Relaxed structures: Sr3BPO3

In Sr3BPO3, a fraction x of the Sr atoms was replaced by Ba. Every composition used one cell of 16 atoms with 6 of these sites, and the atoms and the lattice relaxed.

Sr3BPO3 (P63/mmc), relaxed in r2SCAN+D3(BJ) (our DFT code):
{"group": "P6_3/mmc", "cell": {"a": 5.244, "c": 12.639}, "sites": [["B", "2c", "1/3", "2/3", 0.25], ["O", "6h", 0.0302, 0.5151, 0.25], ["P", "2a", 0, 0, 0], ["Sr", "2b", 0, 0, 0.25], ["Sr", "4f", "1/3", "2/3", 0.6]]}

Sr3BPO3 (P63/mmc), relaxed in MS-PBEl (VASP):
{"group": "P6_3/mmc", "cell": {"a": 5.32, "c": 12.873}, "sites": [["B", "2c", "1/3", "2/3", 0.25], ["O", "6h", 0.0321, 0.5161, 0.25], ["P", "2a", 0, 0, 0], ["Sr", "2b", 0, 0, 0.25], ["Sr", "4f", "1/3", "2/3", 0.6007]]}

Sr3BPO3 (P63/mmc), relaxed in LDA (SIESTA):
{"group": "P6_3/mmc", "cell": {"a": 5.187, "c": 12.453}, "sites": [["B", "2c", "1/3", "2/3", 0.25], ["O", "6h", 0.0259, 0.5129, 0.25], ["P", "2a", 0, 0, 0], ["Sr", "2b", 0, 0, 0.25], ["Sr", "4f", "1/3", "2/3", 0.5992]]}

BaSr2BPO3 (P63mc), relaxed in PBEsol (our DFT code):
{"group": "P6_3mc", "cell": {"a": 5.301, "c": 12.811}, "sites": [["B", "2b", "1/3", "2/3", 0.2543], ["Ba", "2b", "1/3", "2/3", 0.5904], ["O", "6c", 0.032, 0.516, 0.2541], ["P", "2a", 0, 0, 0.4965], ["Sr", "2a", 0, 0, 0.2514], ["Sr", "2b", "1/3", "2/3", 0.8951]]}

BaSr2BPO3 (P63mc), relaxed in r2SCAN+D3(BJ) (our DFT code):
{"group": "P6_3mc", "cell": {"a": 5.319, "c": 12.893}, "sites": [["B", "2b", "1/3", "2/3", 0.2546], ["Ba", "2b", "1/3", "2/3", 0.5901], ["O", "6c", 0.0341, 0.517, 0.2544], ["P", "2a", 0, 0, 0.4959], ["Sr", "2a", 0, 0, 0.2512], ["Sr", "2b", "1/3", "2/3", 0.8951]]}

BaSr2BPO3 (P63mc), relaxed in MS-PBEl (VASP):
{"group": "P6_3mc", "cell": {"a": 5.389, "c": 13.136}, "sites": [["B", "2b", "1/3", "2/3", 0.2542], ["Ba", "2b", "1/3", "2/3", 0.5914], ["O", "6c", 0.0356, 0.5178, 0.254], ["P", "2a", 0, 0, 0.4962], ["Sr", "2a", 0, 0, 0.2517], ["Sr", "2b", "1/3", "2/3", 0.8944]]}

Ba3Sr3B2P2O6 (P-6m2), relaxed in PBEsol (our DFT code):
{"group": "P-6m2", "cell": {"a": 5.358, "c": 12.981}, "sites": [["B", "1a", 0, 0, 0], ["B", "1d", "1/3", "2/3", 0.5], ["Ba", "1f", "2/3", "1/3", 0.5], ["Ba", "2h", "1/3", "2/3", 0.1563], ["O", "3j", 0.1493, 0.2985, 0], ["O", "3k", 0.1836, 0.3673, 0.5], ["P", "2i", "2/3", "1/3", 0.2511], ["Sr", "1e", "2/3", "1/3", 0], ["Sr", "2g", 0, 0, 0.3548]]}

Ba3Sr3B2P2O6 (P-6m2), relaxed in r2SCAN+D3(BJ) (our DFT code):
{"group": "P-6m2", "cell": {"a": 5.38, "c": 13.075}, "sites": [["B", "1a", 0, 0, 0], ["B", "1d", "1/3", "2/3", 0.5], ["Ba", "1f", "2/3", "1/3", 0.5], ["Ba", "2h", "1/3", "2/3", 0.1565], ["O", "3j", 0.1481, 0.2963, 0], ["O", "3k", 0.1847, 0.3695, 0.5], ["P", "2i", "2/3", "1/3", 0.2514], ["Sr", "1e", "2/3", "1/3", 0], ["Sr", "2g", 0, 0, 0.3549]]}

Ba3Sr3B2P2O6 (P-6m2), relaxed in MS-PBEl (VASP):
{"group": "P-6m2", "cell": {"a": 5.442, "c": 13.302}, "sites": [["B", "1a", 0, 0, 0], ["B", "1d", "1/3", "2/3", 0.5], ["Ba", "1f", "2/3", "1/3", 0.5], ["Ba", "2h", "1/3", "2/3", 0.1553], ["O", "3j", 0.1476, 0.2952, 0], ["O", "3k", 0.1853, 0.3707, 0.5], ["P", "2i", "2/3", "1/3", 0.2515], ["Sr", "1e", "2/3", "1/3", 0], ["Sr", "2g", 0, 0, 0.355]]}

Ba3Sr3B2P2O6 (P-6m2), relaxed in LDA (SIESTA):
{"group": "P-6m2", "cell": {"a": 5.319, "c": 12.852}, "sites": [["B", "1a", 0, 0, 0], ["B", "1d", "1/3", "2/3", 0.5], ["Ba", "1f", "2/3", "1/3", 0.5], ["Ba", "2h", "1/3", "2/3", 0.1572], ["O", "3j", 0.1504, 0.3008, 0], ["O", "3k", 0.1825, 0.365, 0.5], ["P", "2i", "2/3", "1/3", 0.251], ["Sr", "1e", "2/3", "1/3", 0], ["Sr", "2g", 0, 0, 0.354]]}

Ba5SrB2P2O6 (P-6m2), relaxed in PBEsol (our DFT code):
{"group": "P-6m2", "cell": {"a": 5.424, "c": 13.155}, "sites": [["B", "1c", "1/3", "2/3", 0], ["B", "1f", "2/3", "1/3", 0.5], ["Ba", "1a", 0, 0, 0], ["Ba", "2h", "1/3", "2/3", 0.348], ["Ba", "2i", "2/3", "1/3", 0.1556], ["O", "3j", 0.0378, 0.5189, 0], ["O", "3k", 0.5189, 0.0378, 0.5], ["P", "2g", 0, 0, 0.2547], ["Sr", "1b", 0, 0, 0.5]]}

Ba5SrB2P2O6 (P-6m2), relaxed in r2SCAN+D3(BJ) (our DFT code):
{"group": "P-6m2", "cell": {"a": 5.452, "c": 13.264}, "sites": [["B", "1c", "1/3", "2/3", 0], ["B", "1f", "2/3", "1/3", 0.5], ["Ba", "1a", 0, 0, 0], ["Ba", "2h", "1/3", "2/3", 0.348], ["Ba", "2i", "2/3", "1/3", 0.1558], ["O", "3j", 0.0403, 0.5202, 0], ["O", "3k", 0.5201, 0.0403, 0.5], ["P", "2g", 0, 0, 0.255], ["Sr", "1b", 0, 0, 0.5]]}

Ba5SrB2P2O6 (P-6m2), relaxed in MS-PBEl (VASP):
{"group": "P-6m2", "cell": {"a": 5.509, "c": 13.51}, "sites": [["B", "1c", "1/3", "2/3", 0], ["B", "1f", "2/3", "1/3", 0.5], ["Ba", "1a", 0, 0, 0], ["Ba", "2h", "1/3", "2/3", 0.3493], ["Ba", "2i", "2/3", "1/3", 0.1546], ["O", "3j", 0.0411, 0.5206, 0], ["O", "3k", 0.5206, 0.0411, 0.5], ["P", "2g", 0, 0, 0.2546], ["Sr", "1b", 0, 0, 0.5]]}

Ba3BPO3 (P63/mmc), relaxed in r2SCAN+D3(BJ) (our DFT code):
{"group": "P6_3/mmc", "cell": {"a": 5.498, "c": 13.488}, "sites": [["B", "2c", "1/3", "2/3", 0.25], ["Ba", "2b", 0, 0, 0.25], ["Ba", "4f", "1/3", "2/3", 0.5979], ["O", "6h", 0.0423, 0.5211, 0.25], ["P", "2a", 0, 0, 0]]}

Ba3BPO3 (P63/mmc), relaxed in MS-PBEl (VASP):
{"group": "P6_3/mmc", "cell": {"a": 5.551, "c": 13.713}, "sites": [["B", "2c", "1/3", "2/3", 0.25], ["Ba", "2b", 0, 0, 0.25], ["Ba", "4f", "1/3", "2/3", 0.5987], ["O", "6h", 0.0429, 0.5215, 0.25], ["P", "2a", 0, 0, 0]]}

Ba3BPO3 (P63/mmc), relaxed in LDA (SIESTA):
{"group": "P6_3/mmc", "cell": {"a": 5.43, "c": 13.244}, "sites": [["B", "2c", "1/3", "2/3", 0.25], ["Ba", "2b", 0, 0, 0.25], ["Ba", "4f", "1/3", "2/3", 0.5972], ["O", "6h", 0.0375, 0.5188, 0.25], ["P", "2a", 0, 0, 0]]}
